Crystal record: Cs2GeI4 (I4/mmm)

The starting structure is a calculated one from the Open Quantum Materials Database.

How was it computed?
The geometry is from PBEsol (VASP, 500 eV cutoff) under symmetry constraints. Single-point runs followed with G0W0@HSE06 (VASP). Values from the machine-learned potential PET-OMAD-S follow a separate relaxation.

Computing times, on virtual CPUs of a shared Intel Xeon server
Method | k-points | One run
PBEsol (VASP) | 5×5×5 | 2.4 min on 1 CPU
r2SCAN (VASP) | 5×5×5 | 2.5 min on 2 CPUs
HLE17 (VASP) | 5×5×5 | 25 min on 1 CPU
HSE06 (VASP) | 3×3×3 | 89 s on 16 CPUs
G0W0@HSE06 (VASP) | 2×2×2 | 16 min on 16 CPUs
evGW0@r2SCAN (VASP) | 2×2×2 | 11 min on 16 CPUs
PET-OMAD-S | n/a | under 1 s on 1 CPU
One run is the wall time to compute the 7-atom cell from scratch, at fixed geometry with those k-points, plus any analysis of its bands, orbitals and charges, which differs between methods.

The G0W0@HSE06 gap is rough, as its basis and k-mesh aren't fully converged. Spin-orbit coupling is left out of the properties listed below, though the crystal holds I. The formation energy's elemental references include the I2 molecule.

What does the calculation predict?
Property | Method and value
Band gap (eV) | PBEsol gives 0.89, G0W0@HSE06 gives 1.76
Formation energy (eV/atom) | PBEsol gives −1.228, PET-OMAD-S gives −1.186
Volume per atom (Å³) | PBEsol gives 45.31, PET-OMAD-S gives 45.19
Bulk modulus (GPa) | PBEsol gives 14, PET-OMAD-S gives 14

In PBEsol the gap is direct; the valence edge is mainly I p and Ge s; the conduction edge is mainly Ge p. The self-consistent evGW0@r2SCAN in the program VASP gives a band gap of 1.66 eV.

What is known of its stability?
At 0 K, PBEsol finds no imaginary vibration at the zone centre, though r2SCAN in the program VASP finds it unstable, with imaginary vibration at the zone centre (down to 46i cm⁻¹).

Where are the atoms?
Tetragonal, I4/mmm (No. 139), with a = 5.796 Å, c = 18.879 Å
Ge 2a (0, 0, 0)
I 4c (0, 1/2, 0), 4e (0, 0, 0.1584)
Cs 4e (0, 0, 0.3594)

Ge has 6 I at 2.90 to 2.99 Å.